Relaxed structures: VPtS3Te

In VPtS3Te, every V atom was replaced by Zr, Hf or W. Each began in the structure of VPtS3Te, and the atoms and the lattice relaxed within its symmetry.

ZrPtS3Te (P3m1), relaxed in r2SCAN+rVV10:
{"group": "P3m1", "cell": {"a": 3.653, "c": 11.775}, "sites": [["Pt", "1c", "2/3", "1/3", 0.118], ["S", "1a", 0, 0, 0.0178], ["S", "1b", "1/3", "2/3", 0.2176], ["S", "1c", "2/3", "1/3", 0.7669], ["Te", "1a", 0, 0, 0.4806], ["Zr", "1b", "1/3", "2/3", 0.6491]]}

ZrPtS3Te (P3m1), relaxed in rVV10:
{"group": "P3m1", "cell": {"a": 3.706, "c": 11.721}, "sites": [["Pt", "1c", "2/3", "1/3", 0.1181], ["S", "1a", 0, 0, 0.0152], ["S", "1b", "1/3", "2/3", 0.2205], ["S", "1c", "2/3", "1/3", 0.7682], ["Te", "1a", 0, 0, 0.4781], ["Zr", "1b", "1/3", "2/3", 0.6499]]}

HfPtS3Te (P3m1), relaxed in r2SCAN+rVV10:
{"group": "P3m1", "cell": {"a": 3.641, "c": 11.77}, "sites": [["Hf", "1b", "1/3", "2/3", 0.6485], ["Pt", "1c", "2/3", "1/3", 0.1181], ["S", "1a", 0, 0, 0.0174], ["S", "1b", "1/3", "2/3", 0.2183], ["S", "1c", "2/3", "1/3", 0.7646], ["Te", "1a", 0, 0, 0.483]]}

HfPtS3Te (P3m1), relaxed in rVV10:
{"group": "P3m1", "cell": {"a": 3.698, "c": 11.712}, "sites": [["Hf", "1b", "1/3", "2/3", 0.6491], ["Pt", "1c", "2/3", "1/3", 0.1185], ["S", "1a", 0, 0, 0.0151], ["S", "1b", "1/3", "2/3", 0.2213], ["S", "1c", "2/3", "1/3", 0.766], ["Te", "1a", 0, 0, 0.4801]]}

WPtS3Te (P3m1), unstable to distortion according to a learned potential, relaxed in r2SCAN+rVV10:
{"group": "P3m1", "cell": {"a": 3.463, "c": 11.93}, "sites": [["Pt", "1c", "2/3", "1/3", 0.1146], ["S", "1a", 0, 0, 0.007], ["S", "1b", "1/3", "2/3", 0.2218], ["S", "1c", "2/3", "1/3", 0.7647], ["Te", "1a", 0, 0, 0.4912], ["W", "1b", "1/3", "2/3", 0.6507]]}

WPtS3Te (P3m1), unstable to distortion according to a learned potential, relaxed in rVV10:
{"group": "P3m1", "cell": {"a": 3.529, "c": 11.861}, "sites": [["Pt", "1c", "2/3", "1/3", 0.1148], ["S", "1a", 0, 0, 0.0051], ["S", "1b", "1/3", "2/3", 0.2241], ["S", "1c", "2/3", "1/3", 0.7664], ["Te", "1a", 0, 0, 0.4882], ["W", "1b", "1/3", "2/3", 0.6514]]}

WPtS3Te (P3m1), held on the lattice of VPtS3Te, relaxed in r2SCAN+rVV10:
{"group": "P3m1", "cell": {"a": 3.511, "c": 11.798}, "sites": [["Pt", "1c", "2/3", "1/3", 0.1145], ["S", "1a", 0, 0, 0.0079], ["S", "1b", "1/3", "2/3", 0.2207], ["S", "1c", "2/3", "1/3", 0.7637], ["Te", "1a", 0, 0, 0.4919], ["W", "1b", "1/3", "2/3", 0.6513]]}

WPtS3Te (P3m1), held on the lattice of VPtS3Te, relaxed in rVV10:
{"group": "P3m1", "cell": {"a": 3.57, "c": 11.65}, "sites": [["Pt", "1c", "2/3", "1/3", 0.1152], ["S", "1a", 0, 0, 0.0054], ["S", "1b", "1/3", "2/3", 0.2243], ["S", "1c", "2/3", "1/3", 0.7661], ["Te", "1a", 0, 0, 0.4873], ["W", "1b", "1/3", "2/3", 0.6516]]}
